Relaxed structures: MgCdZn2O4

One point defect at a time was put into MgCdZn2O4: O vacancy (next to 1 Cd, 2 Mg and 3 Zn); Mg vacancy; Cd-on-Mg antisite. The perfect cell has 32 atoms. Its lattice was held, and the atoms relaxed.

MgCdZn2O4 (P2/m), relaxed in r2SCAN+D4:
{"group": "P2/m", "cell": {"a": 5.336, "b": 3.084, "c": 5.384, "beta": 109.51}, "sites": [["Cd", "1f", 0, 0.5, 0.5], ["Mg", "1a", 0, 0, 0], ["O", "2m", 0.267, 0, 0.7714], ["O", "2n", 0.2543, 0.5, 0.2384], ["Zn", "1e", 0.5, 0.5, 0], ["Zn", "1g", 0.5, 0, 0.5]]}

A neutral O vacancy (next to 1 Cd, 2 Mg and 3 Zn) in MgCdZn2O4 (P2/m), 32-atom cell, relaxed in r2SCAN:
31
Lattice="-3.5621 0 -5.0789 5.3533 6.1822 -0.0072 5.3533 -6.1822 -0.0072" pbc="T T T"
Zn 4.421 -1.558 -5.087
Zn -0.932 -1.533 -5.08
O -0.025 -3.089 -3.896
O 5.274 -3.107 -3.912
O 2.696 -1.496 -3.86
O -0.08 0.015 -3.905
O 5.328 -0.002 -3.903
O 2.696 4.587 -3.86
O 2.715 1.546 -3.828
Cd 6.789 1.546 -2.816
Zn 3.593 -3.056 -2.588
Zn -1.76 -0.035 -2.581
Zn 3.705 0.063 -2.605
Zn 3.705 3.028 -2.605
Cd 6.285 -1.55 -2.521
Cd 0.931 -1.541 -2.514
Cd 0.893 1.546 -2.498
O 4.354 -1.525 -1.265
O 4.413 1.546 -1.251
O 4.354 4.617 -1.265
O 4.443 -4.637 -1.116
O 7.117 -0.008 -1.091
O 7.117 3.099 -1.091
O 7.059 -3.12 -1.03
O 1.706 0.029 -1.022
Mg 5.234 -2.976 -0.071
Zn 2.71 1.546 -0.055
Mg 5.234 6.067 -0.071
Mg 5.352 0.054 -0.029
Zn 8.031 1.546 -0.019
Mg 5.352 3.037 -0.029

A neutral O vacancy (next to 1 Cd, 2 Mg and 3 Zn) in MgCdZn2O4 (P2/m), 32-atom cell, relaxed in PBEsol:
31
Lattice="-3.5578 0 -5.0739 5.3465 6.1822 -0.007 5.3465 -6.1822 -0.007" pbc="T T T"
Zn 4.417 -1.557 -5.08
Zn -0.929 -1.534 -5.073
O -0.028 -3.092 -3.891
O 5.258 -3.106 -3.905
O 2.695 -1.494 -3.854
O -0.089 0.015 -3.898
O 5.319 0.001 -3.898
O 2.695 4.585 -3.854
O 2.712 1.546 -3.826
Cd 6.788 1.546 -2.816
Zn 3.59 -3.051 -2.578
Zn -1.756 -0.04 -2.571
Zn 3.696 0.064 -2.6
Zn 3.696 3.027 -2.6
Cd 0.932 -1.542 -2.512
Cd 6.279 -1.549 -2.519
Cd 0.895 1.546 -2.498
O 4.347 -1.521 -1.265
O 4.347 4.612 -1.265
O 4.4 1.546 -1.249
O 4.431 -4.637 -1.127
O 7.116 -0.007 -1.094
O 7.116 3.098 -1.094
O 7.054 -3.12 -1.029
O 1.708 0.029 -1.022
Mg 5.231 -2.979 -0.07
Zn 2.702 1.546 -0.051
Mg 5.231 6.07 -0.07
Mg 5.341 0.053 -0.03
Zn 8.022 1.546 -0.018
Mg 5.341 3.038 -0.03

A neutral O vacancy (next to 1 Cd, 2 Mg and 3 Zn) in MgCdZn2O4 (P2/m), 32-atom cell, relaxed in r2SCAN+D4:
31
Lattice="-3.5479 0 -5.0685 5.3364 6.1688 -0.0103 5.3364 -6.1688 -0.0103" pbc="T T T"
Zn 4.411 -1.553 -5.081
Zn -0.925 -1.532 -5.071
O -0.023 -3.083 -3.889
O 5.261 -3.1 -3.91
O 2.689 -1.494 -3.857
O -0.075 0.015 -3.9
O 5.314 -0.001 -3.899
O 2.689 4.579 -3.857
O 2.708 1.542 -3.824
Cd 6.766 1.542 -2.816
Zn 3.583 -3.054 -2.588
Zn -1.754 -0.031 -2.578
Zn 3.692 0.062 -2.601
Zn 3.692 3.023 -2.601
Cd 0.93 -1.537 -2.509
Cd 6.267 -1.547 -2.52
Cd 0.892 1.542 -2.494
O 4.34 -1.523 -1.265
O 4.401 1.542 -1.252
O 4.34 4.607 -1.265
O 4.432 -4.627 -1.113
O 7.094 -0.007 -1.093
O 7.094 3.092 -1.093
O 7.04 -3.113 -1.033
O 1.703 0.028 -1.022
Mg 5.22 -2.969 -0.073
Zn 2.701 1.542 -0.054
Mg 5.22 6.054 -0.073
Mg 5.333 0.054 -0.032
Zn 8.005 1.542 -0.023
Mg 5.333 3.031 -0.032

A neutral Mg vacancy in MgCdZn2O4 (P2/m), 32-atom cell, relaxed in r2SCAN:
{"group": "C2/m", "cell": {"a": 10.707, "b": 12.364, "c": 6.204, "beta": 124.97}, "sites": [["Cd", "8j", 0.2413, 0.1223, 0.4859], ["Mg", "2b", 0, 0.5, 0], ["Mg", "4g", 0, 0.2465, 0], ["O", "4i", 0.225, 0.5, 0.7506], ["O", "4i", 0.2469, 0.5, 0.2283], ["O", "8j", 0.0039, 0.3736, 0.7635], ["O", "8j", 0.0114, 0.1353, 0.7415], ["O", "8j", 0.2408, 0.248, 0.2225], ["Zn", "2c", 0, 0, 0.5], ["Zn", "2d", 0, 0.5, 0.5], ["Zn", "4h", 0, 0.2545, 0.5], ["Zn", "8j", 0.2457, 0.1239, 0.9975]]}

A neutral Mg vacancy in MgCdZn2O4 (P2/m), 32-atom cell, relaxed in PBEsol:
{"group": "C2/m", "cell": {"a": 10.693, "b": 12.364, "c": 6.197, "beta": 124.96}, "sites": [["Cd", "8j", 0.2414, 0.1224, 0.4865], ["Mg", "2b", 0, 0.5, 0], ["Mg", "4g", 0, 0.2462, 0], ["O", "4i", 0.225, 0.5, 0.7502], ["O", "4i", 0.2466, 0.5, 0.2273], ["O", "8j", 0.0039, 0.3733, 0.7631], ["O", "8j", 0.0111, 0.135, 0.7407], ["O", "8j", 0.2413, 0.2479, 0.2227], ["Zn", "2c", 0, 0, 0.5], ["Zn", "2d", 0, 0.5, 0.5], ["Zn", "4h", 0, 0.2547, 0.5], ["Zn", "8j", 0.2458, 0.1239, 0.9977]]}

A neutral Mg vacancy in MgCdZn2O4 (P2/m), 32-atom cell, relaxed in r2SCAN+D4:
{"group": "C2/m", "cell": {"a": 10.673, "b": 12.338, "c": 6.187, "beta": 124.88}, "sites": [["Cd", "8j", 0.2413, 0.1223, 0.486], ["Mg", "2b", 0, 0.5, 0], ["Mg", "4g", 0, 0.2464, 0], ["O", "4i", 0.2254, 0.5, 0.7509], ["O", "4i", 0.2466, 0.5, 0.2278], ["O", "8j", 0.004, 0.3736, 0.7636], ["O", "8j", 0.0114, 0.1351, 0.742], ["O", "8j", 0.2407, 0.2481, 0.2224], ["Zn", "2c", 0, 0, 0.5], ["Zn", "2d", 0, 0.5, 0.5], ["Zn", "4h", 0, 0.2546, 0.5], ["Zn", "8j", 0.2457, 0.1239, 0.9975]]}

A neutral Cd-on-Mg antisite in MgCdZn2O4 (P2/m), 32-atom cell, relaxed in r2SCAN:
{"group": "C2/m", "cell": {"a": 10.707, "b": 12.364, "c": 6.204, "beta": 124.97}, "sites": [["Cd", "2a", 0, 0, 0], ["Cd", "8j", 0.2497, 0.1254, 0.5015], ["Mg", "2b", 0, 0.5, 0], ["Mg", "4g", 0, 0.2516, 0], ["O", "4i", 0.2346, 0.5, 0.7556], ["O", "4i", 0.2497, 0, 0.7689], ["O", "8j", 0.007, 0.3746, 0.7648], ["O", "8j", 0.0094, 0.132, 0.7486], ["O", "8j", 0.2436, 0.2477, 0.2252], ["Zn", "2c", 0, 0, 0.5], ["Zn", "2d", 0, 0.5, 0.5], ["Zn", "4h", 0, 0.2538, 0.5], ["Zn", "8j", 0.2475, 0.3735, 0]]}

A neutral Cd-on-Mg antisite in MgCdZn2O4 (P2/m), 32-atom cell, relaxed in PBEsol:
{"group": "C2/m", "cell": {"a": 10.693, "b": 12.364, "c": 6.197, "beta": 124.96}, "sites": [["Cd", "2a", 0, 0, 0], ["Cd", "8j", 0.2495, 0.1254, 0.5013], ["Mg", "2b", 0, 0.5, 0], ["Mg", "4g", 0, 0.2512, 0], ["O", "4i", 0.2345, 0.5, 0.756], ["O", "4i", 0.2494, 0, 0.7688], ["O", "8j", 0.0071, 0.3745, 0.7645], ["O", "8j", 0.0097, 0.1318, 0.7486], ["O", "8j", 0.2444, 0.2477, 0.2259], ["Zn", "2c", 0, 0, 0.5], ["Zn", "2d", 0, 0.5, 0.5], ["Zn", "4h", 0, 0.2544, 0.5], ["Zn", "8j", 0.2477, 0.3736, 0.0003]]}

A neutral Cd-on-Mg antisite in MgCdZn2O4 (P2/m), 32-atom cell, relaxed in r2SCAN+D4:
{"group": "C2/m", "cell": {"a": 10.673, "b": 12.338, "c": 6.187, "beta": 124.88}, "sites": [["Cd", "2a", 0, 0, 0], ["Cd", "8j", 0.2497, 0.1254, 0.5016], ["Mg", "2b", 0, 0.5, 0], ["Mg", "4g", 0, 0.2516, 0], ["O", "4i", 0.2347, 0.5, 0.7557], ["O", "4i", 0.2499, 0, 0.7693], ["O", "8j", 0.0071, 0.3746, 0.765], ["O", "8j", 0.0095, 0.1321, 0.7486], ["O", "8j", 0.2433, 0.2477, 0.2249], ["Zn", "2c", 0, 0, 0.5], ["Zn", "2d", 0, 0.5, 0.5], ["Zn", "4h", 0, 0.254, 0.5], ["Zn", "8j", 0.2475, 0.3735, 0.0001]]}
